Computed properties of TaSbV2O10 (P4)

This crystal was derived from TaNbV2O10 (P4; itself made from NbVO5 by substitution) by replacing Nb by Sb.

Method
Structure relaxed by PBEsol in the program VASP.

Computing times, on virtual CPUs of a shared server
Method | k-points | One run
PBEsol (VASP) | 4×4×6 | 4.5 min on 1 CPU
One run is the wall time to compute the 14-atom cell from scratch, at fixed geometry with those k-points, plus any analysis of its bands, orbitals and charges, which differs between methods.

Structure
The crystal is tetragonal, P4 (No. 75), with a = 6.736 Å, c = 3.914 Å. Its sites are O 4d (0.044, 0.293, 0.253), 4d (0.458, 0.208, 0.736), 1b (1/2, 1/2, 0.249), 1a (0, 0, 0.761); V 2c (0, 1/2, 0.498); Sb 1a (0, 0, 0.259); Ta 1b (1/2, 1/2, 0.778). Ta has 6 O at 1.85 to 2.07 Å; V has 4 O at 1.71 to 1.72 Å; Sb has 6 O at 1.95 to 2.00 Å.

Stability
The machine-learned potential SevenNet-l3i5 relaxes the crystal into a higher symmetry, or very nearly so.

Properties
Property | PBEsol
Band gap (eV) | 1.50
Formation energy (eV/atom) | −2.253
Volume per atom (Å³) | 12.69
Harmonic-mean electron mass (m_e) | 1.190

In PBEsol the gap is indirect; the valence edge is mainly O p; the conduction edge is mainly V d and Sb s.